Relaxed structures: NiGe

Films of NiGe with (10-10) faces were cut to different thicknesses. Each has the bulk's composition, and bare surfaces. The in-plane lattice was held at the bulk's, and all atoms relaxed.

NiGe (P6/mmm), relaxed in r2SCAN (VASP):
{"group": "P6/mmm", "cell": {"a": 4.96, "c": 3.915}, "sites": [["Ge", "1a", 0, 0, 0], ["Ge", "2d", "1/3", "2/3", 0.5], ["Ni", "3f", 0, 0.5, 0]]}

The (10-10) surface of NiGe (P6/mmm), 5.7 Å film, relaxed in r2SCAN (VASP):
8
Lattice="4.9601 0 0 0 3.9155 0 0 0 17.2855" pbc="T T F"
Ni 0 0 6.532
Ge 2.48 0 6.507
Ge 0 1.958 7.809
Ni 1.24 0 8.643
Ni 3.72 0 8.643
Ge 2.48 1.958 9.477
Ge 0 0 10.778
Ni 2.48 0 10.753

The (10-10) surface of NiGe (P6/mmm), 5.7 Å film, relaxed in PBEsol (GPAW):
8
Lattice="4.9454 0 0 0 3.9093 0 0 0 17.2855" pbc="T T F"
Ni 0 0 6.53
Ge 2.473 0 6.51
Ge 0 1.955 7.808
Ni 1.236 0 8.643
Ni 3.709 0 8.643
Ge 2.473 1.955 9.478
Ge 0 0 10.776
Ni 2.473 0 10.756

The (10-10) surface of NiGe (P6/mmm), 10.0 Å film, relaxed in r2SCAN (VASP):
14
Lattice="4.9601 0 0 0 3.9155 0 0 0 21.5711" pbc="T T F"
Ni 0 0 6.528
Ge 2.48 0 6.51
Ge 0 1.958 7.766
Ni 1.236 0 8.667
Ni 3.724 0 8.667
Ge 2.48 1.958 9.311
Ge 0 0 10.786
Ni 2.48 0 10.786
Ge 2.48 1.958 12.26
Ni 1.236 0 12.904
Ni 3.724 0 12.904
Ge 0 1.958 13.805
Ni 0 0 15.043
Ge 2.48 0 15.061

The (10-10) surface of NiGe (P6/mmm), 10.0 Å film, relaxed in PBEsol (GPAW):
14
Lattice="4.9454 0 0 0 3.9093 0 0 0 21.5711" pbc="T T F"
Ni 0 0 6.531
Ge 2.473 0 6.518
Ge 0 1.955 7.77
Ni 1.232 0 8.671
Ni 3.713 0 8.671
Ge 2.473 1.955 9.319
Ge 0 0 10.786
Ni 2.473 0 10.786
Ge 2.473 1.955 12.252
Ni 1.232 0 12.9
Ni 3.713 0 12.9
Ge 0 1.955 13.801
Ni 0 0 15.04
Ge 2.473 0 15.053

The (10-10) surface of NiGe (P6/mmm), 14.3 Å film, relaxed in r2SCAN (VASP):
20
Lattice="4.9601 0 0 0 3.9155 0 0 0 25.8566" pbc="T T F"
Ni 0 0 6.526
Ge 2.48 0 6.5
Ge 0 1.958 7.761
Ni 1.237 0 8.667
Ni 3.723 0 8.667
Ge 2.48 1.958 9.302
Ge 0 0 10.778
Ni 2.48 0 10.793
Ge 2.48 1.958 12.215
Ni 1.24 0 12.928
Ni 3.72 0 12.928
Ge 0 1.958 13.642
Ni 0 0 15.063
Ge 2.48 0 15.079
Ge 0 1.958 16.555
Ni 1.243 0 17.19
Ni 3.717 0 17.19
Ge 2.48 1.958 18.096
Ni 2.48 0 19.33
Ge 0 0 19.357

The (10-10) surface of NiGe (P6/mmm), 14.3 Å film, relaxed in PBEsol (GPAW):
20
Lattice="4.9454 0 0 0 3.9093 0 0 0 25.8566" pbc="T T F"
Ni 0 0 6.535
Ge 2.473 0 6.521
Ge 0 1.955 7.771
Ni 1.232 0 8.677
Ni 3.714 0 8.677
Ge 2.473 1.955 9.314
Ge 0 0 10.787
Ni 2.473 0 10.798
Ge 2.473 1.955 12.214
Ni 1.236 0 12.928
Ni 3.709 0 12.928
Ge 0 1.955 13.643
Ni 0 0 15.059
Ge 2.473 0 15.07
Ge 0 1.955 16.542
Ni 1.241 0 17.179
Ni 3.704 0 17.179
Ge 2.473 1.955 18.085
Ge 0 0 19.336
Ni 2.473 0 19.322
